Relaxed structures: MgMoN2

A uniaxial stress strained MgMoN2 along [0001]. Positive strain is tensile. The atoms and the rest of the lattice relaxed, so that the only stress is the imposed one.

MgMoN2 (P63/mmc), relaxed in vdW-DF-C09 (SIESTA):
{"group": "P6_3/mmc", "cell": {"a": 2.911, "c": 10.59}, "sites": [["Mg", "2a", 0, 0, 0], ["Mo", "2c", "1/3", "2/3", 0.25], ["N", "4f", "1/3", "2/3", 0.628]]}

MgMoN2 (P63/mmc), -1% uniaxial strain along [0001], relaxed in BEEF-vdW (VASP):
{"group": "P6_3/mmc", "cell": {"a": 2.934, "c": 10.494}, "sites": [["Mg", "2a", 0, 0, 0], ["Mo", "2c", "1/3", "2/3", 0.25], ["N", "4f", "1/3", "2/3", 0.6268]]}

MgMoN2 (P63/mmc), -1% uniaxial strain along [0001], relaxed in AM05 (VASP):
{"group": "P6_3/mmc", "cell": {"a": 2.896, "c": 10.39}, "sites": [["Mg", "2a", 0, 0, 0], ["Mo", "2c", "1/3", "2/3", 0.25], ["N", "4f", "1/3", "2/3", 0.6277]]}

MgMoN2 (P63/mmc), -1% uniaxial strain along [0001], relaxed in r2SCAN+SOC (our DFT code):
{"group": "P6_3/mmc", "cell": {"a": 2.913, "c": 10.421}, "sites": [["Mg", "2a", 0, 0, 0], ["Mo", "2c", "1/3", "2/3", 0.25], ["N", "4f", "1/3", "2/3", 0.6269]]}

MgMoN2 (P63/mmc), -1% uniaxial strain along [0001], relaxed in HSE06 (our DFT code):
{"group": "P6_3/mmc", "cell": {"a": 2.895, "c": 10.388}, "sites": [["Mg", "2a", 0, 0, 0], ["Mo", "2c", "1/3", "2/3", 0.25], ["N", "4f", "1/3", "2/3", 0.6279]]}

MgMoN2 (P63/mmc), -1% uniaxial strain along [0001], relaxed in vdW-DF-C09 (SIESTA):
{"group": "P6_3/mmc", "cell": {"a": 2.915, "c": 10.484}, "sites": [["Mg", "2a", 0, 0, 0], ["Mo", "2c", "1/3", "2/3", 0.25], ["N", "4f", "1/3", "2/3", 0.6274]]}

MgMoN2 (P63/mmc), +1% uniaxial strain along [0001], relaxed in BEEF-vdW (VASP):
{"group": "P6_3/mmc", "cell": {"a": 2.927, "c": 10.706}, "sites": [["Mg", "2a", 0, 0, 0], ["Mo", "2c", "1/3", "2/3", 0.25], ["N", "4f", "1/3", "2/3", 0.6278]]}

MgMoN2 (P63/mmc), +1% uniaxial strain along [0001], relaxed in AM05 (VASP):
{"group": "P6_3/mmc", "cell": {"a": 2.889, "c": 10.6}, "sites": [["Mg", "2a", 0, 0, 0], ["Mo", "2c", "1/3", "2/3", 0.25], ["N", "4f", "1/3", "2/3", 0.6288]]}

MgMoN2 (P63/mmc), +1% uniaxial strain along [0001], relaxed in r2SCAN+SOC (our DFT code):
{"group": "P6_3/mmc", "cell": {"a": 2.906, "c": 10.632}, "sites": [["Mg", "2a", 0, 0, 0], ["Mo", "2c", "1/3", "2/3", 0.25], ["N", "4f", "1/3", "2/3", 0.628]]}

MgMoN2 (P63/mmc), +1% uniaxial strain along [0001], relaxed in HSE06 (our DFT code):
{"group": "P6_3/mmc", "cell": {"a": 2.888, "c": 10.598}, "sites": [["Mg", "2a", 0, 0, 0], ["Mo", "2c", "1/3", "2/3", 0.25], ["N", "4f", "1/3", "2/3", 0.629]]}

MgMoN2 (P63/mmc), +1% uniaxial strain along [0001], relaxed in vdW-DF-C09 (SIESTA):
{"group": "P6_3/mmc", "cell": {"a": 2.908, "c": 10.696}, "sites": [["Mg", "2a", 0, 0, 0], ["Mo", "2c", "1/3", "2/3", 0.25], ["N", "4f", "1/3", "2/3", 0.6286]]}

MgMoN2 (P63/mmc), +2% uniaxial strain along [0001], relaxed in BEEF-vdW (VASP):
{"group": "P6_3/mmc", "cell": {"a": 2.924, "c": 10.812}, "sites": [["Mg", "2a", 0, 0, 0], ["Mo", "2c", "1/3", "2/3", 0.25], ["N", "4f", "1/3", "2/3", 0.6284]]}

MgMoN2 (P63/mmc), +2% uniaxial strain along [0001], relaxed in AM05 (VASP):
{"group": "P6_3/mmc", "cell": {"a": 2.886, "c": 10.705}, "sites": [["Mg", "2a", 0, 0, 0], ["Mo", "2c", "1/3", "2/3", 0.25], ["N", "4f", "1/3", "2/3", 0.6294]]}

MgMoN2 (P63/mmc), +2% uniaxial strain along [0001], relaxed in r2SCAN+SOC (our DFT code):
{"group": "P6_3/mmc", "cell": {"a": 2.903, "c": 10.737}, "sites": [["Mg", "2a", 0, 0, 0], ["Mo", "2c", "1/3", "2/3", 0.25], ["N", "4f", "1/3", "2/3", 0.6286]]}

MgMoN2 (P63/mmc), +2% uniaxial strain along [0001], relaxed in HSE06 (our DFT code):
{"group": "P6_3/mmc", "cell": {"a": 2.885, "c": 10.703}, "sites": [["Mg", "2a", 0, 0, 0], ["Mo", "2c", "1/3", "2/3", 0.25], ["N", "4f", "1/3", "2/3", 0.6296]]}

MgMoN2 (P63/mmc), +2% uniaxial strain along [0001], relaxed in vdW-DF-C09 (SIESTA):
{"group": "P6_3/mmc", "cell": {"a": 2.904, "c": 10.802}, "sites": [["Mg", "2a", 0, 0, 0], ["Mo", "2c", "1/3", "2/3", 0.25], ["N", "4f", "1/3", "2/3", 0.6291]]}

MgMoN2 (P63/mmc), +2% uniaxial strain along [0001], other dimensions held, relaxed in BEEF-vdW (VASP):
{"group": "P6_3/mmc", "cell": {"a": 2.93, "c": 10.812}, "sites": [["Mg", "2a", 0, 0, 0], ["Mo", "2c", "1/3", "2/3", 0.25], ["N", "4f", "1/3", "2/3", 0.6284]]}

MgMoN2 (P63/mmc), +2% uniaxial strain along [0001], other dimensions held, relaxed in AM05 (VASP):
{"group": "P6_3/mmc", "cell": {"a": 2.893, "c": 10.705}, "sites": [["Mg", "2a", 0, 0, 0], ["Mo", "2c", "1/3", "2/3", 0.25], ["N", "4f", "1/3", "2/3", 0.6295]]}

MgMoN2 (P63/mmc), +2% uniaxial strain along [0001], other dimensions held, relaxed in r2SCAN+SOC (our DFT code):
{"group": "P6_3/mmc", "cell": {"a": 2.909, "c": 10.737}, "sites": [["Mg", "2a", 0, 0, 0], ["Mo", "2c", "1/3", "2/3", 0.25], ["N", "4f", "1/3", "2/3", 0.6286]]}

MgMoN2 (P63/mmc), +2% uniaxial strain along [0001], other dimensions held, relaxed in HSE06 (our DFT code):
{"group": "P6_3/mmc", "cell": {"a": 2.891, "c": 10.703}, "sites": [["Mg", "2a", 0, 0, 0], ["Mo", "2c", "1/3", "2/3", 0.25], ["N", "4f", "1/3", "2/3", 0.6296]]}

MgMoN2 (P63/mmc), +2% uniaxial strain along [0001], other dimensions held, relaxed in vdW-DF-C09 (SIESTA):
{"group": "P6_3/mmc", "cell": {"a": 2.911, "c": 10.802}, "sites": [["Mg", "2a", 0, 0, 0], ["Mo", "2c", "1/3", "2/3", 0.25], ["N", "4f", "1/3", "2/3", 0.6292]]}
